Computed properties of In3AlP3Bi (Pm)

In3AlP3Bi was derived from In3AlP3Sb (Pm; itself made from InP by substitution) by replacing Sb by Bi.

Method
Structure relaxed by r2SCAN in the program VASP. Relaxed separately: PBEsol (VASP) and the machine-learned potential PET-OMAD-S.

Computing times, on virtual CPUs of a shared Intel Xeon server
Method | k-points | One run
r2SCAN (VASP) | 4×6×4 | not given
r2SCAN (GPAW) | 4×6×4 | 3 min on 6 CPUs
PBEsol (VASP) | 4×6×4 | not given
mBJ (VASP) | 4×6×4 | not given
PET-OMAD-S | n/a | under 1 s on 1 CPU
One run is the wall time to compute the 8-atom cell from scratch, at fixed geometry with those k-points, plus any analysis of its bands, orbitals and charges, which differs between methods.

The formation energy's elemental references include orthorhombic P.

Structure
The crystal is monoclinic (Pm). Its primitive cell in JSON:
{"lattice_angstrom": [[7.3434, 0.0, -0.001], [0.0, 4.2181, 0.0], [-2.4487, 0.0, 6.9937]], "species": ["Al", "P", "P", "P", "In", "In", "In", "Bi"], "fractional": [[0.9879, 0.5, 0.472], [0.1155, 0.0, 0.3873], [0.624, 0.0, 0.8738], [0.6406, 0.5, 0.3783], [0.9865, 0.0, 0.0224], [0.5039, 0.0, 0.5014], [0.522, 0.5, 0.0098], [0.1195, 0.5, 0.855]]}

Properties
Method | Formation energy (eV/atom) | Volume per atom (Å³) | Bulk modulus (GPa)
r2SCAN | −0.264 | 27.08 | n/a
PBEsol | −0.115 | 26.76 | n/a
PET-OMAD-S | −0.125 | 26.67 | 56

It has no band gap in r2SCAN. The tight-binding model GFN1-xTB has no result, as it failed a test of convergence.

Stability
At 0 K, PET-OMAD-S finds no imaginary vibration in a supercell of 16 atoms.